Relaxed structures from a DFT study of P on Hf's site in HfZrO4 (Cmmm)

They can include metastable forms and reference structures, such as a clean host or a free molecule. Learned potentials proposed many of the starting structures, and made any amorphous part.

A periodic cell (Hf11O48PZr12, charge +1), relaxed in r2SCAN:
72
Lattice="6.855 -6.8707 0 -6.855 -6.8707 0 0 0 -9.7154" pbc="T T T"
P 6.854 -6.869 -9.711
O 0 -12.553 -8.384
O 0.001 -1.197 -8.384
Zr 0.002 -10.342 -8.125
O -3.443 -8.982 -8.098
O 3.443 -8.981 -8.098
O 0 -8.212 -8.106
Zr -3.504 -6.872 -8.106
Zr 3.499 -6.873 -8.1
O 0.001 -5.532 -8.106
O -3.443 -4.763 -8.098
O 3.443 -4.763 -8.098
Zr 0 -3.388 -8.125
Hf -0.001 -13.738 -6.501
O -1.334 -10.384 -6.495
O 1.336 -10.382 -6.495
O -4.8 -6.873 -6.466
O -2.104 -6.872 -6.516
Hf -0.001 -6.869 -6.496
O 2.104 -6.872 -6.513
O 4.8 -6.872 -6.465
Hf -3.427 -3.437 -6.483
O -1.335 -3.361 -6.494
O 1.336 -3.363 -6.494
Hf 3.428 -3.437 -6.481
O 0.001 -12.449 -4.858
Zr 0.001 -10.317 -4.857
O -3.381 -8.984 -4.858
O 3.383 -8.985 -4.858
O 0 -8.2 -4.859
Zr -3.391 -6.872 -4.859
Zr 3.393 -6.873 -4.854
O 0.001 -5.545 -4.858
O -3.381 -4.759 -4.859
O 3.383 -4.76 -4.858
Zr 0.001 -3.429 -4.859
O 0.001 -1.295 -4.858
O -4.798 -6.871 -3.251
O -1.334 -10.383 -3.221
O 1.336 -10.384 -3.221
O -2.102 -6.872 -3.204
Hf 0.002 -6.874 -3.221
O 2.104 -6.872 -3.201
O 4.802 -6.871 -3.25
Hf -3.426 -3.437 -3.234
O -1.334 -3.361 -3.222
O 1.336 -3.36 -3.222
Hf 3.428 -3.437 -3.234
Hf 0.003 -0.009 -3.208
Zr 0.001 -10.345 -1.591
O -3.441 -8.981 -1.619
O 3.444 -8.982 -1.619
O 0.001 -8.215 -1.611
Zr -3.497 -6.872 -1.615
Zr 3.505 -6.873 -1.61
O 0.001 -5.532 -1.613
O -3.441 -4.763 -1.619
O 3.443 -4.763 -1.619
Zr 0 -3.395 -1.592
O 0.003 -12.556 -1.324
O 0.004 -1.191 -1.337
O -1.349 -10.286 0
O 1.351 -10.286 -0.001
O -5.032 -6.874 -0.004
O -2.147 -6.872 -0.001
Hf 0.001 -6.866 0
O 2.148 -6.871 -0.001
O 5.031 -6.873 -0.001
O -1.348 -3.458 0
O 1.35 -3.458 -0.001
Hf -3.426 -3.437 0
Hf 3.428 -3.437 -0.001

A periodic cell (Hf11O48PZr12, charge -1), relaxed in r2SCAN:
72
Lattice="6.855 -6.8707 0 -6.855 -6.8707 0 0 0 -9.7154" pbc="T T T"
Hf 0.023 -6.869 -9.685
Zr -0.009 -10.34 -8.089
O -3.432 -8.997 -8.095
O 3.471 -8.976 -8.12
O 0.023 -8.177 -8.094
Zr -3.457 -6.871 -8.146
Zr 3.487 -6.87 -8.108
O 0.023 -5.564 -8.094
O 3.47 -4.765 -8.12
O -3.432 -4.744 -8.095
Zr -0.008 -3.4 -8.089
O -0.066 -12.274 -7.865
O -0.063 -1.467 -7.863
Hf -6.829 -6.87 -6.587
Hf -3.423 -10.304 -6.481
O 1.364 -10.239 -6.459
O -4.753 -6.869 -6.481
O -2.058 -6.871 -6.454
Hf -0.004 -6.871 -6.491
O 2.113 -6.87 -6.548
O 4.767 -6.87 -6.477
O 1.364 -3.503 -6.458
Hf -3.423 -3.437 -6.481
O -1.36 -10.213 -6.436
O -1.36 -3.527 -6.436
Zr 0.009 -10.301 -4.87
O -3.459 -8.984 -4.856
O 3.428 -8.982 -4.856
Zr -3.425 -6.871 -4.876
Zr 3.429 -6.87 -4.907
O -3.459 -4.756 -4.856
O 3.428 -4.759 -4.856
Zr 0.009 -3.439 -4.87
O -0.012 -12.398 -4.843
O 0.036 -8.189 -4.845
O 0.036 -5.552 -4.846
O -0.013 -1.343 -4.843
Hf 6.845 -6.871 -3.354
O -2.07 -6.87 -3.273
Hf -0.034 -6.869 -3.251
O 2.062 -6.87 -3.288
O 4.742 -6.871 -3.279
O 1.337 -10.351 -3.206
O -1.35 -10.295 -3.236
O -4.796 -6.87 -3.231
Hf -3.431 -3.44 -3.245
O -1.35 -3.446 -3.236
O 1.337 -3.39 -3.207
Hf 3.424 -3.43 -3.245
Zr 3.348 -6.87 -1.705
O -0.188 -12.509 -1.594
Zr -0.023 -10.285 -1.608
O -3.399 -8.992 -1.635
O 3.403 -8.98 -1.628
O 0.031 -8.204 -1.622
Zr -3.441 -6.871 -1.591
O 0.031 -5.536 -1.622
O 3.403 -4.761 -1.628
O -3.399 -4.749 -1.635
Zr -0.023 -3.453 -1.608
O -0.187 -1.233 -1.597
P 6.517 -6.869 -0.429
O 4.857 -6.871 -0.168
Hf -3.44 -10.29 -0.009
O -1.358 -10.284 -0.011
O 1.339 -10.328 -0.019
O -4.612 -6.869 -0.022
O -2.012 -6.871 -0.01
O 2.136 -6.87 -0.004
Hf -3.44 -3.45 -0.009
O -1.358 -3.456 -0.011
O 1.339 -3.413 -0.019

A periodic cell (Hf11O48PZr12, atomic moments summing to 0.7 μB), relaxed in r2SCAN:
72
Lattice="6.855 -6.8707 0 -6.855 -6.8707 0 0 0 -9.7154" pbc="T T T"
Hf -0.006 -6.87 -9.668
Zr 0 -10.355 -8.09
O -3.434 -8.995 -8.09
O 3.471 -8.97 -8.114
O 0.023 -8.178 -8.091
Zr -3.495 -6.87 -8.149
Zr 3.42 -6.87 -8.062
O 0.022 -5.563 -8.091
O 3.471 -4.77 -8.114
O -3.434 -4.746 -8.09
Zr 0.001 -3.386 -8.09
O -0.057 -12.324 -8.004
O -0.057 -1.417 -8.003
Hf -6.843 -6.87 -6.658
Hf -3.416 -10.303 -6.477
O 1.362 -10.272 -6.462
O -4.774 -6.87 -6.481
O -2.076 -6.87 -6.467
Hf -0.031 -6.87 -6.494
O 2.105 -6.87 -6.512
O 4.768 -6.87 -6.481
O 1.362 -3.469 -6.462
Hf -3.416 -3.437 -6.477
O -1.346 -10.254 -6.445
O -1.346 -3.487 -6.445
O -0.014 -12.407 -4.874
Zr 0.015 -10.296 -4.864
O -3.432 -8.986 -4.85
O 3.422 -8.977 -4.851
Zr -3.422 -6.87 -4.88
Zr 3.456 -6.87 -4.883
O -3.432 -4.755 -4.85
O 3.422 -4.763 -4.851
Zr 0.015 -3.445 -4.864
O -0.015 -1.333 -4.874
O 0.02 -8.192 -4.846
O 0.02 -5.549 -4.846
Hf -6.854 -6.87 -3.423
O -2.083 -6.87 -3.261
Hf -0.052 -6.87 -3.263
O 2.063 -6.87 -3.277
O 1.341 -10.362 -3.203
Hf -3.422 -10.303 -3.237
O -1.335 -10.329 -3.222
O -4.811 -6.87 -3.236
O 4.768 -6.87 -3.243
Hf -3.422 -3.437 -3.237
O -1.335 -3.412 -3.222
O 1.341 -3.379 -3.202
Zr 3.315 -6.87 -1.701
Zr -0.009 -10.235 -1.594
O -3.401 -8.991 -1.632
O 3.418 -8.969 -1.617
O 0.029 -8.192 -1.623
Zr -3.473 -6.87 -1.585
O 0.029 -5.549 -1.623
O 3.418 -4.771 -1.617
O -3.401 -4.75 -1.632
Zr -0.009 -3.506 -1.594
O -0.14 -12.535 -1.499
O -0.141 -1.206 -1.5
P 6.462 -6.87 -0.506
O 4.935 -6.87 -0.128
Hf -3.429 -10.291 -0.002
O -1.349 -10.273 -0.01
O 1.348 -10.307 -0.015
O -4.69 -6.87 -0.022
O -2.042 -6.87 -0.008
O 2.135 -6.87 0
O -1.349 -3.467 -0.009
Hf -3.429 -3.449 -0.002
O 1.348 -3.434 -0.015

A periodic cell (Hf11O48PZr12, charge +1), relaxed in r2SCAN:
72
Lattice="6.855 -6.8707 0 -6.855 -6.8707 0 0 0 -9.7154" pbc="T T T"
O -4.837 -6.936 -9.622
P -6.38 -7.141 -9.404
O 0.04 -12.721 -8.605
Zr -0.011 -10.269 -8.18
Zr 3.446 -6.853 -8.158
O 0.197 -1.306 -8.245
O -3.41 -8.959 -8.101
O 3.372 -8.979 -8.09
O -0.044 -8.211 -8.103
O -0.048 -5.556 -8.123
O -3.405 -4.754 -8.14
O 3.371 -4.732 -8.121
Zr -0.003 -3.514 -8.105
Zr -3.301 -6.851 -8.039
O -1.344 -10.429 -6.556
O 1.31 -10.414 -6.551
Hf 3.406 -10.307 -6.504
O -4.788 -6.781 -6.53
Hf 0.039 -6.834 -6.469
O 2.069 -6.838 -6.463
O 4.807 -6.814 -6.523
O -1.35 -3.379 -6.514
O 1.321 -3.426 -6.492
Hf 3.412 -3.44 -6.501
Hf -0.011 -13.703 -6.399
O -2.077 -6.84 -6.431
Zr -0.026 -10.284 -4.893
O 3.423 -8.96 -4.918
O -3.453 -8.948 -4.919
O -0.025 -8.173 -4.912
Zr -3.501 -6.845 -4.861
Zr 3.426 -6.847 -4.862
O -0.025 -5.498 -4.869
Zr -0.023 -3.382 -4.856
O 0.012 -1.281 -4.945
O 0.005 -12.423 -4.832
O -3.431 -4.736 -4.848
O 3.407 -4.727 -4.848
Hf -3.44 -10.24 -3.258
O -1.381 -10.185 -3.312
O 1.339 -10.167 -3.326
Hf 3.389 -10.236 -3.258
Hf 0.017 -6.872 -3.29
O -2.11 -6.841 -3.257
O 2.057 -6.847 -3.292
O -4.8 -6.938 -3.215
O 4.785 -6.929 -3.233
O -1.344 -3.278 -3.206
O 1.3 -3.277 -3.211
Hf -0.024 -13.654 -3.126
O 0.043 -12.194 -1.92
Zr -0.015 -10.264 -1.675
O -0.041 -8.122 -1.661
Zr -3.385 -6.837 -1.674
O -0.039 -5.503 -1.65
O 3.398 -4.707 -1.669
O 3.38 -8.96 -1.633
O -3.435 -8.937 -1.609
Zr 3.445 -6.831 -1.585
O -3.461 -4.736 -1.643
Zr -0.018 -3.506 -1.591
O 0.036 -0.909 -1.05
Hf -3.43 -10.292 -0.019
O -1.358 -10.278 -0.034
Hf 3.411 -10.256 -0.02
O 1.33 -10.25 -0.031
Hf -0.01 -6.901 -0.03
O 4.615 -6.87 -0.011
O -2.115 -6.839 -0.023
O 2.001 -6.838 -0.015
O -1.354 -3.396 -0.004
O 1.332 -3.435 -0.019

A periodic cell (Hf11O48PZr12, atomic moments summing to 0.7 μB), relaxed in r2SCAN:
72
Lattice="6.855 -6.8707 0 -6.855 -6.8707 0 0 0 -9.7154" pbc="T T T"
P -0.406 -13.306 -9.713
O 1.339 -10.284 -9.712
O -1.358 -10.249 -9.712
O -2.051 -6.877 -9.713
O 2.124 -6.88 -9.713
O -4.691 -6.838 -9.714
Hf -0.014 -6.778 -9.714
O 4.915 -6.768 -9.71
O -1.353 -3.457 -9.711
Hf -3.419 -3.44 -9.711
O 1.341 -3.434 -9.711
Hf 3.399 -3.41 -9.712
O -0.132 -12.486 -8.401
Zr -0.008 -10.204 -8.103
O -3.434 -8.988 -8.073
O 3.448 -8.961 -8.093
O 0.019 -8.185 -8.102
Zr -3.489 -6.864 -8.136
O 0.021 -5.565 -8.075
O 3.43 -4.763 -8.111
O -3.422 -4.741 -8.095
Zr -0.012 -3.379 -8.093
Zr 3.356 -6.864 -8.036
O -0.067 -1.412 -7.887
O 1.331 -10.371 -6.511
O -1.337 -10.349 -6.496
O -2.091 -6.872 -6.452
Hf -0.049 -6.871 -6.465
O 2.078 -6.872 -6.469
O -4.803 -6.818 -6.482
O 4.758 -6.82 -6.483
O 1.358 -3.481 -6.458
Hf -3.419 -3.449 -6.476
Hf 3.42 -3.443 -6.474
Hf -0.007 -0.06 -6.479
O -1.364 -3.509 -6.441
O -0.033 -12.421 -4.855
Zr 0.005 -10.366 -4.855
O -3.434 -8.986 -4.854
O 3.411 -8.978 -4.854
O 0.01 -8.221 -4.854
Zr -3.436 -6.864 -4.851
Zr 3.451 -6.865 -4.853
O 0.017 -5.575 -4.854
O -3.459 -4.753 -4.855
O 3.433 -4.765 -4.853
Zr 0.005 -3.478 -4.86
O -0.024 -1.326 -4.854
O -2.087 -6.871 -3.257
O -1.359 -3.505 -3.266
O 1.354 -3.478 -3.252
O 1.332 -10.37 -3.198
O -1.337 -10.349 -3.211
Hf -0.049 -6.871 -3.242
O 2.077 -6.872 -3.24
O -4.805 -6.817 -3.226
O 4.761 -6.82 -3.225
Hf -3.418 -3.45 -3.233
Hf 3.42 -3.443 -3.234
Hf -0.005 -0.059 -3.232
O -0.065 -1.408 -1.816
Zr 3.357 -6.864 -1.674
Zr -0.007 -10.201 -1.605
O -3.434 -8.988 -1.635
O 3.448 -8.963 -1.615
O 0.019 -8.186 -1.608
Zr -3.488 -6.864 -1.578
O 0.022 -5.562 -1.635
O 3.432 -4.764 -1.597
O -3.42 -4.74 -1.613
Zr -0.01 -3.375 -1.611
O -0.126 -12.483 -1.307

A periodic cell (Hf11O48PZr12, charge -1), relaxed in r2SCAN:
72
Lattice="6.855 -6.8707 0 -6.855 -6.8707 0 0 0 -9.7154" pbc="T T T"
Hf -3.389 -3.433 -9.714
O -0.128 -12.474 -8.331
Zr 0.015 -10.278 -8.109
O -3.402 -8.984 -8.073
O 3.49 -8.964 -8.093
O 0.052 -8.218 -8.087
Zr -3.425 -6.863 -8.137
Zr 3.436 -6.851 -8.059
O 0.059 -5.588 -8.094
O -3.373 -4.738 -8.102
O 3.439 -4.747 -8.109
Zr 0.025 -3.414 -8.092
O -0.02 -1.486 -7.755
O 1.368 -10.373 -6.512
Hf -3.412 -10.313 -6.474
O -1.311 -10.336 -6.485
Hf -6.817 -6.885 -6.508
Hf 0.01 -6.868 -6.464
O 2.122 -6.871 -6.476
O -4.748 -6.803 -6.491
O 4.792 -6.817 -6.478
O 1.394 -3.53 -6.451
Hf -3.38 -3.45 -6.479
O -2.04 -6.876 -6.447
O -1.336 -3.556 -6.439
O 0.013 -12.406 -4.86
Zr 0.04 -10.35 -4.856
O -3.424 -8.981 -4.858
O 3.457 -8.982 -4.858
O 0.063 -8.224 -4.858
Zr -3.405 -6.862 -4.857
Zr 3.475 -6.863 -4.855
O 0.057 -5.572 -4.857
O -3.441 -4.754 -4.858
O 3.485 -4.762 -4.858
Zr 0.036 -3.429 -4.86
O 0.024 -1.306 -4.858
O -2.04 -6.874 -3.27
Hf 0.011 -6.87 -3.25
O -1.334 -3.555 -3.278
O 1.392 -3.527 -3.264
O 1.37 -10.373 -3.202
Hf -3.412 -10.314 -3.241
O -1.312 -10.336 -3.229
Hf -6.818 -6.889 -3.215
O 2.121 -6.871 -3.239
O -4.748 -6.804 -3.224
O 4.793 -6.815 -3.238
Hf -3.379 -3.449 -3.238
O -0.028 -1.484 -1.956
Zr 3.437 -6.854 -1.656
Zr 0.015 -10.279 -1.608
O -3.403 -8.985 -1.642
O 3.489 -8.966 -1.622
O 0.051 -8.219 -1.627
Zr -3.424 -6.863 -1.578
O 0.057 -5.588 -1.621
O -3.373 -4.738 -1.613
O 3.439 -4.746 -1.607
Zr 0.026 -3.414 -1.623
O -0.128 -12.474 -1.379
Hf -3.423 -10.275 -0.001
O 1.376 -10.3 -0.001
O -1.335 -10.242 0
O -1.988 -6.901 0.001
Hf 0.045 -6.86 -0.001
O 2.154 -6.912 0
O -4.596 -6.818 -0.001
O 4.854 -6.685 -0.002
P 6.541 -6.597 -0.001
O -1.317 -3.447 0.001
O 1.37 -3.424 0

A periodic cell (Hf23O96PZr24, charge +1), relaxed in r2SCAN:
144
Lattice="-13.71 0 0 -6.855 -6.8707 9.7154 -6.855 6.8707 9.7154" pbc="T T T"
Hf -6.853 -0.003 0.004
Zr -3.402 -0.007 1.569
Zr -10.129 -0.01 1.7
O -15.734 0.011 3.202
O -11.617 0.039 3.204
Hf -6.797 0.041 3.243
Hf -13.692 -0.024 3.305
O -8.908 0.011 3.303
O -4.764 0.013 3.267
O -17.092 -2.11 4.84
O -10.315 -2.104 4.837
O -13.685 -1.327 4.811
O -6.849 -1.294 4.839
Zr -17.124 -0.003 4.844
O -13.688 1.281 4.838
Zr -13.71 3.409 4.833
Zr -6.851 -3.416 4.86
Zr -10.302 0.002 4.893
O -6.844 1.361 4.882
O -17.144 2.112 4.872
O -10.261 2.111 4.875
O -8.215 -3.331 6.439
O -5.486 -3.31 6.432
Hf -6.846 -0.011 6.439
Hf -17.143 -3.419 6.469
O -15.048 -3.428 6.469
O -12.372 -3.422 6.465
Hf -10.277 -3.417 6.477
O -15.775 -0.01 6.474
Hf -13.711 -0.02 6.521
O -11.633 -0.007 6.496
O -8.935 0.003 6.479
O -4.758 0.003 6.466
Hf -17.128 3.443 6.478
O -15.047 3.409 6.458
O -12.367 3.408 6.455
Hf -10.286 3.453 6.486
O -8.184 3.548 6.537
O -5.516 3.538 6.538
O -6.788 -5.351 7.829
O -13.729 -5.557 8.081
O -17.165 -4.772 8.092
O -10.287 -4.744 8.073
Zr -13.705 -3.444 8.1
Zr -6.854 -3.423 8.067
O -17.113 -2.114 8.1
O -10.291 -2.105 8.105
O -13.708 -1.326 8.108
O -6.845 -1.274 8.079
Zr -17.129 -0.003 8.095
Zr -10.27 0.002 8.115
O -13.707 1.311 8.093
O -6.853 1.345 8.106
O -17.131 2.11 8.089
O -10.262 2.114 8.095
Zr -6.853 3.346 8.14
Zr -13.7 3.427 8.087
O -10.326 4.747 8.101
O -17.111 4.758 8.116
O -13.73 5.537 8.093
O -6.801 5.923 8.687
O -11.685 -6.866 9.716
O -19.208 -3.409 9.708
Hf -17.123 -3.438 9.712
O -15.05 -3.433 9.715
O -12.367 -3.436 9.718
Hf -10.287 -3.449 9.711
O -8.2 -3.429 9.708
Hf -20.552 -0.057 9.7
O -18.481 -0.01 9.717
O -15.789 0 9.721
Hf -13.709 0.005 9.747
O -11.625 0.003 9.721
O -8.918 -0.007 9.724
O -19.202 3.398 9.714
Hf -17.109 3.421 9.722
O -15.042 3.419 9.71
O -12.363 3.426 9.713
Hf -10.288 3.446 9.72
O -8.188 3.436 9.737
O -9.081 6.85 9.72
O -18.524 6.76 9.82
P -20.061 6.552 10.038
O -20.501 -5.907 10.84
O -20.333 5.512 11.19
O -13.74 -5.538 11.329
O -17.108 -4.779 11.317
O -10.311 -4.756 11.33
Zr -20.556 -3.43 11.264
Zr -13.707 -3.424 11.342
O -17.14 -2.127 11.344
O -10.271 -2.119 11.341
O -20.561 -1.385 11.335
Zr -17.128 -0.013 11.346
Zr -10.281 -0.008 11.334
O -20.553 1.267 11.337
O -13.708 1.329 11.344
O -17.14 2.101 11.339
O -10.263 2.103 11.335
Zr -20.542 3.304 11.341
Zr -13.702 3.44 11.339
O -10.304 4.743 11.348
O -17.105 4.752 11.344
O -13.71 -1.316 11.353
O -13.739 5.562 11.35
O -21.888 -3.57 12.896
O -19.231 -3.56 12.9
Hf -10.286 -3.459 12.943
O -19.217 3.414 12.95
Hf -10.285 3.427 12.949
O -21.89 3.464 12.924
Hf -17.129 -3.458 12.954
O -15.053 -3.431 12.97
O -12.363 -3.433 12.968
O -22.642 -0.017 12.96
Hf -20.56 -0.042 12.979
O -18.486 -0.018 12.962
O -15.791 0.007 12.963
Hf -13.718 0.005 12.987
O -11.628 0.009 12.953
Hf -17.122 3.418 12.961
O -15.051 3.428 12.954
O -12.357 3.434 12.953
Zr -13.707 -3.375 14.591
O -23.957 -2.123 14.558
O -17.165 -2.126 14.554
O -20.571 -1.365 14.562
O -13.696 -1.307 14.568
Zr -17.13 -0.009 14.598
Zr -10.307 -0.012 14.559
O -20.578 1.299 14.561
O -13.7 1.327 14.62
O -23.992 2.102 14.584
O -17.123 2.107 14.587
Zr -20.565 3.397 14.578
O -15.771 -0.08 16.217
O -11.63 -0.092 16.218
O -22.651 -0.009 16.192
Hf -20.532 -0.018 16.204
O -18.498 -0.007 16.168
Hf -13.712 0.09 16.266
Zr -23.94 -0.006 17.76
Zr -17.107 0.005 17.86
O -22.672 0.005 19.419

A periodic cell (Hf23O96PZr24, charge -1), relaxed in r2SCAN:
144
Lattice="-13.71 0 0 -6.855 -6.8707 9.7154 -6.855 6.8707 9.7154" pbc="T T T"
O -4.72 0 0.006
Zr -10.315 0 1.567
Zr -3.359 0 1.625
Hf -13.685 0 3.176
O -11.602 0 3.24
O -8.901 0 3.246
Hf -6.853 0 3.219
O -4.742 0 3.181
O -15.805 -0.001 3.264
Zr -6.854 -3.425 4.848
O -10.28 -2.117 4.846
O -3.453 -2.117 4.849
Zr -10.268 0 4.823
Zr -3.429 0 4.846
O -10.28 2.117 4.845
O -3.452 2.117 4.849
Zr -6.854 3.425 4.848
O -13.713 -1.342 4.899
O -6.827 -1.324 4.853
O -13.714 1.343 4.899
O -6.827 1.324 4.853
Hf -13.705 0 6.437
O -15.069 -3.455 6.473
O -5.529 -3.499 6.492
Hf -17.143 -3.442 6.471
O -12.365 -3.449 6.473
Hf -10.293 -3.435 6.457
O -8.204 -3.443 6.464
O -15.801 0 6.465
O -11.62 0 6.462
O -8.927 0 6.469
Hf -6.857 0 6.473
O -4.783 0 6.472
Hf -17.143 3.442 6.471
O -12.365 3.45 6.473
Hf -10.293 3.436 6.458
O -8.205 3.443 6.464
O -15.069 3.457 6.473
O -5.529 3.498 6.492
O -13.679 -5.55 8.086
O -7.057 -5.647 8.109
O -17.121 -4.753 8.076
O -10.304 -4.763 8.079
Zr -13.718 -3.44 8.08
Zr -6.881 -3.416 8.107
O -17.155 -2.114 8.085
O -10.283 -2.115 8.082
O -13.713 -1.331 8.086
O -6.864 -1.337 8.084
Zr -17.137 0 8.075
Zr -10.293 0 8.073
O -13.713 1.331 8.086
O -6.864 1.337 8.084
O -17.155 2.114 8.085
O -10.283 2.115 8.082
Zr -13.718 3.44 8.08
Zr -6.881 3.417 8.107
O -17.122 4.753 8.076
O -10.303 4.763 8.079
O -13.678 5.551 8.086
O -7.056 5.646 8.108
O -19.231 -3.468 9.687
Hf -17.151 -3.454 9.703
O -15.063 -3.446 9.703
O -12.37 -3.442 9.707
Hf -10.292 -3.437 9.699
O -8.216 -3.428 9.698
Hf -20.579 0 9.743
O -18.496 0 9.686
O -15.798 0 9.695
Hf -13.714 0 9.669
O -11.633 0 9.698
O -8.947 0 9.698
O -15.064 3.446 9.703
O -12.37 3.442 9.708
Hf -10.292 3.437 9.699
O -8.216 3.429 9.699
O -19.231 3.468 9.687
Hf -17.151 3.454 9.703
O -13.687 -5.547 11.328
O -10.247 -4.763 11.319
O -17.131 -4.746 11.336
Zr -20.572 -3.481 11.339
Zr -13.721 -3.442 11.322
O -17.142 -2.111 11.308
O -10.307 -2.113 11.315
O -20.578 -1.305 11.324
O -13.717 -1.325 11.302
Zr -17.161 0 11.299
Zr -10.286 0 11.323
O -20.578 1.305 11.324
O -13.718 1.325 11.302
O -17.141 2.111 11.308
O -10.306 2.113 11.315
Zr -13.721 3.442 11.322
Zr -20.571 3.482 11.339
O -17.131 4.746 11.336
O -10.248 4.764 11.319
O -13.687 5.547 11.328
O -20.638 -5.406 11.598
O -20.636 5.407 11.598
Hf -17.15 -3.429 12.939
O -15.055 -3.431 12.948
O -12.37 -3.432 12.94
Hf -10.277 -3.425 12.946
Hf -20.584 0 12.941
O -18.494 0 12.922
O -15.8 0 12.911
Hf -13.719 0 12.888
O -11.647 0 12.931
Hf -17.15 3.43 12.939
O -15.055 3.432 12.948
O -12.37 3.432 12.94
Hf -10.277 3.425 12.946
O -19.207 -3.365 12.968
O -21.938 -3.338 12.98
O -22.672 0 12.952
O -21.938 3.34 12.98
O -19.207 3.366 12.968
O -13.733 -1.323 14.527
Zr -17.144 0 14.522
O -13.734 1.323 14.527
Zr -20.57 -3.444 14.557
O -17.125 -2.108 14.563
O -10.325 -2.109 14.567
O -20.569 -1.318 14.57
Zr -10.306 0 14.577
O -20.57 1.318 14.57
O -17.125 2.108 14.563
O -10.325 2.109 14.567
Zr -20.57 3.445 14.556
O -18.51 0 16.127
O -15.828 0 16.148
Hf -13.737 0 16.082
O -22.656 0 16.15
Hf -20.611 0 16.164
O -11.674 0.001 16.196
Zr -17.239 0 17.724
Zr -24.004 0 17.848
P -14.064 0.001 18.994
O -15.708 0 19.256
O -25.181 0.001 19.412
O -22.577 0 19.422
Hf -20.541 0 19.417

A periodic cell (Hf23O96PZr24, atomic moments summing to 0.7 μB), relaxed in r2SCAN:
144
Lattice="-13.71 0 0 -6.855 -6.8707 9.7154 -6.855 6.8707 9.7154" pbc="T T T"
O -4.727 0 0
Zr -10.364 0 1.561
Zr -3.433 0 1.663
Hf -13.712 0 3.125
O -15.818 0 3.249
O -11.63 0 3.234
O -8.93 -0.001 3.224
Hf -6.891 0 3.208
O -4.769 0 3.199
Zr -13.717 -3.423 4.841
Zr -6.858 -3.417 4.846
O -10.273 -2.118 4.848
O -3.46 -2.116 4.848
O -6.848 -1.325 4.849
Zr -10.282 0 4.819
O -6.848 1.325 4.849
O -10.272 2.118 4.848
O -3.46 2.115 4.848
Zr -13.717 3.423 4.841
Zr -6.858 3.416 4.846
O -13.724 -1.337 4.855
Zr -17.134 0 4.862
O -13.725 1.337 4.855
Hf -13.708 0 6.406
O -15.07 -3.451 6.468
O -8.199 -3.474 6.477
O -5.534 -3.505 6.491
Hf -17.143 -3.444 6.469
O -12.365 -3.45 6.468
Hf -10.293 -3.439 6.457
O -15.804 0 6.463
O -11.627 0 6.452
O -8.934 0 6.462
Hf -6.865 0 6.459
O -4.79 0 6.469
Hf -17.143 3.444 6.469
O -12.365 3.449 6.468
Hf -10.293 3.439 6.457
O -15.07 3.451 6.468
O -8.199 3.475 6.477
O -5.534 3.504 6.491
O -13.689 -5.552 8.083
O -17.133 -4.755 8.078
O -10.293 -4.771 8.087
Zr -13.719 -3.436 8.077
Zr -6.873 -3.363 8.114
O -17.158 -2.114 8.079
O -10.284 -2.117 8.075
O -13.715 -1.328 8.064
O -6.866 -1.326 8.081
Zr -17.143 0 8.081
Zr -10.298 0 8.068
O -13.716 1.328 8.064
O -6.867 1.326 8.081
O -17.158 2.113 8.08
O -10.284 2.117 8.075
Zr -13.719 3.436 8.077
Zr -6.873 3.363 8.114
O -17.133 4.755 8.078
O -10.294 4.771 8.087
O -13.688 5.552 8.083
O -7.003 -5.667 8.213
O -7.003 5.667 8.213
Hf -13.716 0 9.643
O -19.231 -3.445 9.687
Hf -17.148 -3.447 9.701
O -15.064 -3.442 9.7
O -12.372 -3.439 9.703
Hf -10.294 -3.431 9.7
O -8.216 -3.417 9.693
O -18.5 0 9.688
O -15.799 0 9.692
O -11.636 0 9.693
O -8.949 0 9.693
O -19.231 3.445 9.687
Hf -17.149 3.447 9.701
O -15.064 3.442 9.7
O -12.372 3.438 9.703
Hf -10.294 3.431 9.7
O -8.216 3.417 9.693
Hf -20.583 0 9.76
O -13.696 -5.549 11.322
O -10.26 -4.766 11.314
O -17.142 -4.749 11.329
Zr -20.574 -3.498 11.335
Zr -13.721 -3.441 11.318
O -17.141 -2.11 11.313
O -10.306 -2.113 11.317
O -20.578 -1.312 11.325
O -13.717 -1.323 11.29
Zr -17.161 0 11.298
Zr -10.287 0 11.316
O -20.578 1.312 11.326
O -13.717 1.323 11.291
O -17.141 2.111 11.313
O -10.306 2.113 11.317
Zr -13.721 3.441 11.318
Zr -20.574 3.498 11.335
O -17.143 4.749 11.329
O -10.261 4.766 11.314
O -13.696 5.549 11.322
O -20.635 -5.463 11.453
O -20.635 5.463 11.453
Hf -17.15 -3.433 12.936
O -15.056 -3.428 12.946
O -12.375 -3.43 12.941
Hf -10.281 -3.427 12.944
O -22.67 0 12.948
Hf -20.579 0 12.941
O -18.487 0 12.933
O -15.793 0 12.913
Hf -13.713 0 12.855
O -11.648 0 12.931
Hf -17.15 3.434 12.936
O -15.056 3.429 12.946
O -12.375 3.43 12.942
Hf -10.281 3.427 12.944
O -21.934 -3.378 12.964
O -19.215 -3.4 12.957
O -21.934 3.379 12.965
O -19.215 3.399 12.957
O -13.734 -1.318 14.531
Zr -17.13 0 14.518
O -13.734 1.317 14.531
O -17.127 -2.105 14.56
O -10.318 -2.108 14.562
O -20.576 -1.319 14.566
Zr -10.295 0 14.566
O -20.576 1.319 14.566
O -17.127 2.105 14.56
O -10.318 2.108 14.562
Hf -13.727 0 16.03
O -18.507 0 16.133
O -22.669 0 16.161
Hf -20.627 0 16.162
O -15.805 0 16.18
O -11.687 0 16.192
Zr -17.268 0 17.716
Zr -24.035 0 17.845
P -14.109 0 18.94
O -15.642 0 19.305
O -25.27 0 19.4
O -22.619 0 19.42
Hf -20.573 0 19.408
